Relaxed structures: CdHgSTe

One point defect at a time was put into strained CdHgSTe: Cd vacancy; Cd-on-Te antisite. The perfect cell has 36 atoms. Its lattice was held, and the atoms relaxed.

CdHgSTe (P3m1), under +0.8% of biaxial strain in the (0001) plane (on the ordered crystal's own axes), relaxed in PBEsol (VASP):
{"group": "P3m1", "cell": {"a": 4.408, "c": 7.125}, "sites": [["Cd", "1c", "2/3", "1/3", 0.9753], ["Hg", "1b", "1/3", "2/3", 0.5241], ["S", "1c", "2/3", "1/3", 0.6219], ["Te", "1b", "1/3", "2/3", 0.1288]]}

A neutral Cd vacancy in CdHgSTe (P3m1), under +0.8% of biaxial strain in the (0001) plane (on the ordered crystal's own axes), 36-atom cell, spin-polarized, relaxed in PBEsol (VASP):
{"group": "R3m", "cell": {"a": 13.223, "c": 21.374}, "sites": [["Cd", "3a", 0, 0, 0.2328], ["Cd", "3a", 0, 0, 0.5632], ["Cd", "18c", 0.0096, 0.3385, 0.5632], ["Hg", "9b", 0.2077, 0.1039, 0.0456], ["Hg", "9b", 0.22, 0.44, 0.0448], ["Hg", "9b", 0.2212, 0.1106, 0.7199], ["S", "3a", 0, 0, 0.0029], ["S", "3a", 0, 0, 0.3499], ["S", "3a", 0, 0, 0.6802], ["S", "18c", 0.0003, 0.3352, 0.3483], ["Te", "9b", 0.1862, 0.0931, 0.8504], ["Te", "9b", 0.2214, 0.4427, 0.1787], ["Te", "9b", 0.2215, 0.443, 0.8455]]}

A neutral Cd-on-Te antisite in CdHgSTe (P3m1), under +0.8% of biaxial strain in the (0001) plane (on the ordered crystal's own axes), 36-atom cell, relaxed in PBEsol (VASP):
{"group": "R3m", "cell": {"a": 13.223, "c": 21.374}, "sites": [["Cd", "3a", 0, 0, 0.0699], ["Cd", "9b", 0.1033, 0.5517, 0.7939], ["Cd", "9b", 0.1079, 0.554, 0.1186], ["Cd", "9b", 0.1105, 0.5553, 0.4499], ["Hg", "3a", 0, 0, 0.2728], ["Hg", "3a", 0, 0, 0.6011], ["Hg", "3a", 0, 0, 0.9441], ["Hg", "18c", 0.0018, 0.3297, 0.9336], ["S", "9b", 0.1042, 0.5521, 0.5664], ["S", "9b", 0.1097, 0.5548, 0.2366], ["S", "9b", 0.1106, 0.5553, 0.9092], ["Te", "3a", 0, 0, 0.4043], ["Te", "3a", 0, 0, 0.7328], ["Te", "18c", 0.0008, 0.3294, 0.0666]]}
